Crystal record: In5NPSb3 (Cm)

In5NPSb3 was derived from Al5NPSb3 (Cm; itself made from AlSb by substitution) by replacing Al by In.

Method
We optimised the atoms and lattice with plane-wave r2SCAN in VASP, keeping the symmetry. For comparison we relaxed it with PBEsol (VASP) and the machine-learned potential SevenNet-l3i5.

Computing times, on virtual CPUs of a shared Intel Xeon server
Method | k-points | One run
r2SCAN (VASP) | 6×5×6 | not given
r2SCAN (GPAW) | 6×5×6 | 29 min on 8 CPUs
PBEsol (VASP) | 6×5×6 | not given
MVS (VASP) | 6×5×6 | not given
SCAN (VASP) | 6×5×6 | not given
r2SCANh (VASP) | 3×3×3 | not given
SevenNet-l3i5 | n/a | under 1 s on 1 CPU
One run is the wall time to compute the 10-atom cell from scratch, at fixed geometry with those k-points, plus any analysis of its bands, orbitals and charges, which differs between methods.

The formation energy's elemental references include orthorhombic P.

Properties
Property | r2SCAN | PBEsol | SevenNet-l3i5
Formation energy (eV/atom) | −0.093 | 0.040 | 0.019
Volume per atom (Å³) | 28.32 | 27.80 | 29.39
Bulk modulus (GPa) | n/a | n/a | 41

It has no band gap in r2SCAN.

Stability
At 0 K, SevenNet-l3i5 finds no imaginary vibration in a supercell of 80 atoms.

Structure
The crystal is monoclinic (Cm). Its primitive cell in fractional coordinates:
a, b, c = 4.297, 5.995, 11.603 Å; α, β, γ = 105.1°, 100.67°, 90°
N 0.8939 0.1319 0.7877
In 0.977 0.0165 0.954
In 0.3917 0.3069 0.7834
In 0.8209 0.808 0.6417
In 0.2092 0.2526 0.4184
In 0.6009 0.6426 0.2018
P 0.3122 0.5544 0.6245
Sb 0.7136 0.9649 0.4272
Sb 0.094 0.3434 0.1881
Sb 0.4866 0.7288 0.9732